Relaxed structures: PtAl2

In PtAl2, every Al atom was replaced by Ga, In or Sn. Each began in the structure of PtAl2, and the atoms and the lattice relaxed within its symmetry.

PtAl2 (Fm-3m), relaxed in PBE (VASP):
{"group": "Fm-3m", "cell": {"a": 5.945}, "sites": [["Al", "8c", 0.25, 0.25, 0.25], ["Pt", "4a", 0, 0, 0]]}

PtGa2 (Fm-3m), relaxed in PBE (VASP):
{"group": "Fm-3m", "cell": {"a": 6.011}, "sites": [["Ga", "8c", 0.25, 0.25, 0.25], ["Pt", "4a", 0, 0, 0]]}

PtGa2 (Fm-3m), relaxed in WC (Quantum ESPRESSO):
{"group": "Fm-3m", "cell": {"a": 5.927}, "sites": [["Ga", "8c", 0.25, 0.25, 0.25], ["Pt", "4a", 0, 0, 0]]}

PtIn2 (Fm-3m), relaxed in WC (Quantum ESPRESSO):
{"group": "Fm-3m", "cell": {"a": 6.354}, "sites": [["In", "8c", 0.25, 0.25, 0.25], ["Pt", "4a", 0, 0, 0]]}

PtSn2 (Fm-3m), relaxed in PBE (VASP):
{"group": "Fm-3m", "cell": {"a": 6.551}, "sites": [["Pt", "4a", 0, 0, 0], ["Sn", "8c", 0.25, 0.25, 0.25]]}

PtSn2 (Fm-3m), relaxed in WC (Quantum ESPRESSO):
{"group": "Fm-3m", "cell": {"a": 6.457}, "sites": [["Pt", "4a", 0, 0, 0], ["Sn", "8c", 0.25, 0.25, 0.25]]}

PtSn2 (Fm-3m), held on the lattice of PtAl2, relaxed in PBE (VASP):
{"group": "Fm-3m", "cell": {"a": 5.945}, "sites": [["Pt", "4a", 0, 0, 0], ["Sn", "8c", 0.25, 0.25, 0.25]]}

PtSn2 (Fm-3m), held on the lattice of PtAl2, relaxed in WC (Quantum ESPRESSO):
{"group": "Fm-3m", "cell": {"a": 5.902}, "sites": [["Pt", "4a", 0, 0, 0], ["Sn", "8c", 0.25, 0.25, 0.25]]}

PtSn2 (Fm-3m), held on the lattice of PtAl2, relaxed in r2SCAN (GPAW):
{"group": "Fm-3m", "cell": {"a": 5.915}, "sites": [["Pt", "4a", 0, 0, 0], ["Sn", "8c", 0.25, 0.25, 0.25]]}
